Relaxed structures: Cd4PTe2Br

A uniaxial stress strained Cd4PTe2Br along [100]. Positive strain is tensile. Indices refer to the conventional cell of the ordered crystal (Pmm2). The atoms and the rest of the lattice relaxed, so that the only stress is the imposed one.

Cd4PTe2Br (Pmm2), +0.8% uniaxial strain along [100], relaxed in PBE (Quantum ESPRESSO):
{"group": "Pmm2", "cell": {"a": 4.594, "b": 9.355, "c": 6.354}, "sites": [["Br", "1d", 0.5, 0.5, 0.0089], ["Cd", "1a", 0, 0, 0.1922], ["Cd", "1b", 0, 0.5, 0.2802], ["Cd", "2h", 0.5, 0.1989, 0.7543], ["P", "1c", 0.5, 0, 0.0181], ["Te", "2g", 0, 0.2417, 0.496]]}

Cd4PTe2Br (Pmm2), +1.6% uniaxial strain along [100], relaxed in PBE (Quantum ESPRESSO):
{"group": "Pmm2", "cell": {"a": 4.63, "b": 9.355, "c": 6.317}, "sites": [["Br", "1d", 0.5, 0.5, 0.0089], ["Cd", "1a", 0, 0, 0.1911], ["Cd", "1b", 0, 0.5, 0.2796], ["Cd", "2h", 0.5, 0.1992, 0.7538], ["P", "1c", 0.5, 0, 0.0191], ["Te", "2g", 0, 0.2418, 0.4968]]}

Cd4PTe2Br (Pmm2), +2.4% uniaxial strain along [100], relaxed in PBE (Quantum ESPRESSO):
{"group": "Pmm2", "cell": {"a": 4.667, "b": 9.355, "c": 6.279}, "sites": [["Br", "1d", 0.5, 0.5, 0.009], ["Cd", "1a", 0, 0, 0.1901], ["Cd", "1b", 0, 0.5, 0.2791], ["Cd", "2h", 0.5, 0.1995, 0.7533], ["P", "1c", 0.5, 0, 0.0201], ["Te", "2g", 0, 0.2419, 0.4976]]}

Cd4PTe2Br (Pmm2), +2.4% uniaxial strain along [100], other dimensions held, relaxed in PBE (Quantum ESPRESSO):
{"group": "Pmm2", "cell": {"a": 4.667, "b": 9.356, "c": 6.391}, "sites": [["Br", "1d", 0.5, 0.5, 0.0163], ["Cd", "1a", 0, 0, 0.1875], ["Cd", "1b", 0, 0.5, 0.2833], ["Cd", "2h", 0.5, 0.1978, 0.751], ["P", "1c", 0.5, 0, 0.0171], ["Te", "2g", 0, 0.2403, 0.4969]]}
